Crystal record: Hf2MoN3 (I4/mmm)

This crystal was derived from Hf2ZrN3 (I4/mmm; itself made from HfN by substitution) by replacing Zr by Mo.

Method
Structure relaxed by PBEsol in the program Quantum ESPRESSO. Relaxed separately: the machine-learned potential MACE-MPA-0 and PBE (our DFT code).

Computing times, on virtual CPUs of a shared Intel Xeon (Granite Rapids) server
Method | k-points | One run
PBEsol (Quantum ESPRESSO) | 11×11×11 | 91 s on 4 CPUs
PBE (our DFT code) | 11×11×11 | not given
r2SCAN (VASP) | 11×11×11 | not given
MACE-MPA-0 | n/a | under 1 s on 1 CPU
One run is the wall time to compute the 6-atom cell from scratch, at fixed geometry with those k-points, plus any analysis of its bands, orbitals and charges, which differs between methods.

A machine-learned potential finds that this structure, once disturbed, distorts and gains at least 33 meV per atom. The density of states is a broadened average over interpolated bands, and can be 20% or more from the value at the Fermi level itself.

Properties
Property | Method and value
Formation energy (eV/atom) | PBEsol gives −1.444, MACE-MPA-0 gives −1.317, PBE gives −1.176
Volume per atom (Å³) | PBEsol gives 10.95, MACE-MPA-0 gives 11.33, PBE gives 11.33
Bulk modulus (GPa) | MACE-MPA-0 gives 309
Density of states at E_F (states/eV per atom) | PBEsol gives 0.41, PBE gives 0.43

It has no band gap in PBEsol, and the states at the Fermi level are mainly Mo d. With 15×15×15 k-points in place of 11×11×11, PBEsol gives a density of states at E_F of 0.45 states/eV per atom.

Stability
At 0 K, MACE-MPA-0 finds it unstable, with imaginary vibration in a supercell of 24 atoms (down to 107i cm⁻¹).

Structure
data_Hf2MoN3
_symmetry_space_group_name_H-M 'I4/mmm'
_symmetry_Int_Tables_number 139
_cell_length_a 3.132
_cell_length_b 3.132
_cell_length_c 13.393
_cell_angle_alpha 90
_cell_angle_beta 90
_cell_angle_gamma 90
loop_
_atom_site_label
_atom_site_fract_x
_atom_site_fract_y
_atom_site_fract_z
N1 0 0 0.5
N2 0 0 0.1707
Mo1 0 0 0
Hf1 0 0 0.3426